Crystal record: FeCoNi2 (R3m)

The starting structure is that of Fe (Im-3m), with 1/2 of the Fe replaced by Ni and 1/4 of the Fe replaced by Co in one ordered arrangement.

VASP relaxed the cell in PBEsol, with PBE PAW potentials (Fe, Co, Ni), a 500 eV cutoff, Gaussian smearing of 0.1 eV. That geometry also served for r2SCAN+rVV10 (VASP). A copy was also relaxed with the machine-learned potential MACE-MPA-0.

Computing times, on virtual CPUs of a shared server
Method | k-points | One run
PBEsol (VASP) | 11×11×11 | 3 min on 8 CPUs
r2SCAN+rVV10 (VASP) | 11×11×11 | 9.6 min on 16 CPUs
MACE-MPA-0 | n/a | under 1 s on 1 CPU
One run is the wall time to compute the 8-atom cell from scratch, at fixed geometry with those k-points, plus any analysis of its bands, orbitals and charges, which differs between methods.

A machine-learned potential finds that this structure, once disturbed, distorts and gains at least 94 meV per atom. The density of states is a broadened average over interpolated bands, and can be 20% or more from the value at the Fermi level itself. The spins were started parallel, and another order may lie lower.

{"space_group": "R3m (No. 160, hexagonal axes)", "abc_angstrom": [3.938, 3.938, 19.248], "angles": [90, 90, 120], "sites": [["Fe", "3a", 0, 0, 0.3794], ["Fe", "3a", 0, 0, 0.6224], ["Co", "3a", 0, 0, 0.5027], ["Co", "3a", 0, 0, 0.8704], ["Ni", "3a", 0, 0, 0.9977], ["Ni", "3a", 0, 0, 0.7459], ["Ni", "3a", 0, 0, 0.1268], ["Ni", "3a", 0, 0, 0.2546]]}

At 0 K, MACE-MPA-0 finds it unstable against strain. In PBEsol it is unstable against its elements.

Formation energy (eV/atom): PBEsol gives 0.076, MACE-MPA-0 gives 0.060
Spin moment per atom (μB): PBEsol gives 1.42, r2SCAN+rVV10 gives 1.57
Volume per atom (Å³): PBEsol gives 10.77, MACE-MPA-0 gives 11.41
Density of states at E_F (states/eV per atom): PBEsol gives 1.20, r2SCAN+rVV10 gives 0.91

It has no band gap in PBEsol, and the states at the Fermi level are mainly Ni d, Co d and Fe d.